Relaxed structures: U2TlSe6

Films of U2TlSe6 with (100) faces were cut to different thicknesses. Each has the bulk's composition, and bare surfaces. The in-plane lattice was held at the bulk's, and all atoms relaxed.

U2TlSe6 (Immm), spin-polarized, relaxed in PBEsol:
{"group": "Immm", "cell": {"a": 3.904, "b": 5.485, "c": 21.42}, "sites": [["Se", "4i", 0, 0, 0.2232], ["Se", "8l", 0, 0.2525, 0.3926], ["Tl", "2a", 0, 0, 0], ["U", "4j", 0, 0.5, 0.1808]]}

U2TlSe6 (Immm), spin-polarized, relaxed in r2SCAN:
{"group": "Immm", "cell": {"a": 4.099, "b": 5.529, "c": 22.078}, "sites": [["Se", "4i", 0, 0, 0.2285], ["Se", "8l", 0, 0.243, 0.3951], ["Tl", "2a", 0, 0, 0], ["U", "4j", 0, 0.5, 0.1791]]}

The (100) surface of U2TlSe6 (Immm), 3.9 Å film, spin-polarized, relaxed in PBEsol:
18
Lattice="21.4185 0 0 0 5.4857 0 0 0 14.9524" pbc="T T F"
Se 5.325 2.743 5.526
Se 16.094 2.743 5.526
U 5.337 0 6.492
U 16.081 0 6.492
Tl 0 0 7.391
Se 3.003 1.37 7.5
Se 7.707 1.373 7.452
Se 13.712 1.373 7.452
Se 18.416 1.37 7.5
Se 3.003 4.116 7.5
Se 7.707 4.113 7.452
Se 13.712 4.113 7.452
Se 18.416 4.116 7.5
Tl 10.709 2.743 7.562
U 5.372 2.743 8.46
U 16.046 2.743 8.46
Se 5.384 0 9.427
Se 16.034 0 9.427

The (100) surface of U2TlSe6 (Immm), 3.9 Å film, spin-polarized, relaxed in r2SCAN:
18
Lattice="22.0768 0 0 0 5.5299 0 0 0 14.9524" pbc="T T F"
Se 5.469 2.765 5.477
Se 16.608 2.765 5.477
U 5.497 0 6.412
U 16.579 0 6.412
Tl 0 0 7.389
Se 3.09 1.335 7.491
Se 18.987 1.335 7.491
Se 7.948 1.43 7.462
Se 14.129 1.43 7.462
Se 7.948 4.1 7.462
Se 14.129 4.1 7.462
Se 3.09 4.195 7.491
Se 18.987 4.195 7.491
Tl 11.038 2.765 7.564
U 5.541 2.765 8.54
U 16.536 2.765 8.54
Se 5.57 0 9.475
Se 16.507 0 9.475

The (100) surface of U2TlSe6 (Immm), 5.9 Å film, spin-polarized, relaxed in PBEsol:
27
Lattice="21.4185 0 0 0 5.4857 0 0 0 16.9048" pbc="T T F"
Se 2.208 1.578 6.523
Se 19.21 1.578 6.523
Se 5.984 2.743 6.501
Se 15.434 2.743 6.501
Se 2.208 3.907 6.523
Se 19.21 3.907 6.523
Tl 10.709 2.743 6.566
U 6.572 0 7.061
U 14.846 0 7.061
Tl 0 0 8.452
Se 4.206 0 8.452
Se 17.213 0 8.452
Se 8.615 1.422 8.452
Se 12.804 1.422 8.452
U 3.832 2.743 8.452
U 17.587 2.743 8.452
Se 8.615 4.064 8.452
Se 12.804 4.064 8.452
U 6.572 0 9.844
U 14.846 0 9.844
Tl 10.709 2.743 10.339
Se 2.208 1.578 10.382
Se 19.21 1.578 10.382
Se 5.984 2.743 10.403
Se 15.434 2.743 10.403
Se 2.208 3.907 10.382
Se 19.21 3.907 10.382

The (100) surface of U2TlSe6 (Immm), 7.8 Å film, spin-polarized, relaxed in PBEsol:
36
Lattice="21.4185 0 0 0 5.4857 0 0 0 18.8572" pbc="T T F"
Se 5.917 2.743 6.297
Se 15.502 2.743 6.297
Se 2.171 1.561 6.549
Se 19.248 1.561 6.549
Se 2.171 3.924 6.549
Se 19.248 3.924 6.549
U 6.613 0 6.72
U 14.806 0 6.72
Tl 10.709 2.743 6.93
Tl 0 0 8.22
Se 8.347 1.39 8.404
Se 13.072 1.39 8.404
U 3.873 2.743 8.385
U 17.545 2.743 8.385
Se 8.347 4.095 8.404
Se 13.072 4.095 8.404
Se 4.654 0 8.507
Se 16.764 0 8.507
Se 6.055 2.743 10.35
Se 15.364 2.743 10.35
U 6.836 0 10.473
U 14.582 0 10.473
Se 2.363 1.352 10.453
Se 19.056 1.352 10.453
Se 2.363 4.133 10.453
Se 19.056 4.133 10.453
Tl 10.709 2.743 10.637
Tl 0 0 11.927
U 4.097 2.743 12.137
U 17.322 2.743 12.137
Se 8.538 1.181 12.308
Se 12.88 1.181 12.308
Se 8.538 4.304 12.308
Se 12.88 4.304 12.308
Se 4.792 0 12.56
Se 16.626 0 12.56
